Computed properties of SrCuOTe (Cmcm)

SrCuOTe was derived from SrCuOS (Cmcm; itself made from SrCuO2 by substitution) by replacing S by Te.

We optimised the atoms and lattice with plane-wave PBEsol, keeping the symmetry. For comparison we relaxed it with the machine-learned potential MACE-MPA-0.

Computing times, on virtual CPUs of a shared Intel Xeon (Granite Rapids) server
Method | k-points | One run
PBEsol | 9×8×9 | 3 min on 1 CPU
MACE-MPA-0 | n/a | under 1 s on 1 CPU
One run is the wall time to compute the 8-atom cell from scratch, at fixed geometry with those k-points, plus any analysis of its bands, orbitals and charges, which differs between methods.

A machine-learned potential finds that this structure, once disturbed, distorts and gains at least 83 meV per atom. The density of states is a broadened average over interpolated bands, and can be 20% or more from the value at the Fermi level itself.

The crystal is orthorhombic (Cmcm). Its primitive cell in JSON:
{"lattice_angstrom": [[3.874, 0.0, 0.0], [0.0, 0.0, 4.8306], [1.937, -9.525, 0.0]], "species": ["O", "O", "Te", "Te", "Cu", "Cu", "Sr", "Sr"], "fractional": [[0.9554, 0.25, 0.0893], [0.0446, 0.75, 0.9107], [0.8186, 0.75, 0.3628], [0.1814, 0.25, 0.6372], [0.0512, 0.25, 0.8975], [0.9488, 0.75, 0.1025], [0.6167, 0.75, 0.7666], [0.3833, 0.25, 0.2334]]}

Property | PBEsol | MACE-MPA-0
Formation energy (eV/atom) | −1.104 | −1.162
Volume per atom (Å³) | 22.28 | 25.65
Density of states at E_F (states/eV per atom) | 0.52 | n/a
Highest phonon at Γ (cm⁻¹) | 575 | 568

It has no band gap in PBEsol, and the states at the Fermi level are mainly Cu d, Te p and O p. r2SCAN+rVV10 in a DFT program has no result, as it relaxes the crystal to another structure.

At 0 K, PBEsol finds it unstable, with imaginary vibration at the zone centre (down to 162i cm⁻¹).